Relaxed structures: KMgP

Biaxial strain was applied to KMgP in the (110) plane. Positive strain is tensile. Indices refer to the conventional cell of the ordered crystal (P4/nmm). The atoms and the rest of the lattice relaxed, so that the only stress is the imposed one.

KMgP (P4/nmm), -1.5% biaxial strain in the (110) plane, relaxed in PBEsol (VASP):
{"group": "Cmme", "cell": {"a": 6.158, "b": 6.292, "c": 7.411}, "sites": [["K", "4g", 0, 0.25, 0.639], ["Mg", "4a", 0.25, 0, 0], ["P", "4g", 0, 0.25, 0.1901]]}

KMgP (P4/nmm), -3% biaxial strain in the (110) plane, relaxed in PBEsol (VASP):
{"group": "Cmme", "cell": {"a": 6.064, "b": 6.336, "c": 7.298}, "sites": [["K", "4g", 0, 0.25, 0.6375], ["Mg", "4a", 0.25, 0, 0], ["P", "4g", 0, 0.25, 0.1916]]}

KMgP (P4/nmm), -4.5% biaxial strain in the (110) plane, relaxed in PBEsol (VASP):
{"group": "Cmme", "cell": {"a": 5.97, "b": 6.385, "c": 7.185}, "sites": [["K", "4g", 0, 0.25, 0.6365], ["Mg", "4a", 0.25, 0, 0], ["P", "4g", 0, 0.25, 0.1928]]}

KMgP (P4/nmm), -4.5% biaxial strain in the (110) plane, other dimensions held, relaxed in PBEsol (VASP):
{"group": "Cmme", "cell": {"a": 5.97, "b": 6.252, "c": 7.185}, "sites": [["K", "4g", 0, 0.25, 0.636], ["Mg", "4a", 0.25, 0, 0], ["P", "4g", 0, 0.25, 0.1949]]}
